Computed properties of Y3ZnCu2 (P4/mmm)

Y3ZnCu2 was modelled from Y3PdCu2 (P4/mmm) by replacing Pd by Zn.

How was it computed?
r2SCAN: meta-GGA DFT, gave the structure
HSE06: hybrid DFT, relaxed for itself

Computing times, on virtual CPUs of a shared AMD EPYC server
Method | k-points | One run
r2SCAN | 10×10×4 | 52 s on 1 CPU
r2SCAN+D3(BJ)+SOC | 10×10×4 | 95 s on 1 CPU
HSE06 | 8×8×3 | 39 s on 4 CPUs
HSE12 | 8×8×3 | 42 s on 4 CPUs
One run is the wall time to compute the 6-atom cell from scratch, at fixed geometry with those k-points, plus any analysis of its bands, orbitals and charges, which differs between methods.

The plasma energy is the unscreened one, from the bands' slopes on the Fermi surface, which was sampled on a fine grid of its own, and not on the k-mesh. It is not the plasmon's energy, which is shifted by transitions between bands. Among metals that have been measured, Drude fits to optical data mostly come within 10% of such values for simple and noble metals. They are up to about 40% lower for transition metals and their compounds, and lower still for strongly correlated ones. The mean over directions is a root mean square. The resistivity is only the part that phonons cause in a perfect, ordered crystal, by the Boltzmann equation with harmonic phonons and no thermal expansion. In tests, half of 74 compounds measured 1.1 to 2 times r2SCAN's value, or 1.2 to 2.1 times PBEsol's, in part from their defects. A quarter measured more, carbides often several times as much, and a few about a third less than was computed. The mean over directions is the inverse of the mean conductivity, and is near a polycrystal's value. HSE06 tends to make a metal's bands too wide and its moments too large, so a GGA is often nearer to measurement.

Where are the atoms?
data_Y3ZnCu2
_symmetry_space_group_name_H-M 'P4/mmm'
_symmetry_Int_Tables_number 123
_cell_length_a 3.49
_cell_length_b 3.49
_cell_length_c 10.532
_cell_angle_alpha 90
_cell_angle_beta 90
_cell_angle_gamma 90
loop_
_atom_site_label
_atom_site_fract_x
_atom_site_fract_y
_atom_site_fract_z
Cu1 0.5 0.5 0.1663
Y1 0 0 0
Y2 0 0 0.3262
Zn1 0.5 0.5 0.5

What is known of its stability?
At 0 K, r2SCAN finds no imaginary vibration in a supercell of 192 atoms.

What does the calculation predict?
Method | Formation energy (eV/atom) | Volume per atom (Å³) | Resistivity from phonons at 300 K (mean over directions), in μΩ cm | Drude plasma energy (mean over directions), in eV
r2SCAN | −0.291 | 21.38 | 34.1 | 4.29
HSE06 | −0.299 | 21.90 | n/a | n/a

It has no band gap in r2SCAN. It has none in HSE06 or HSE12 either.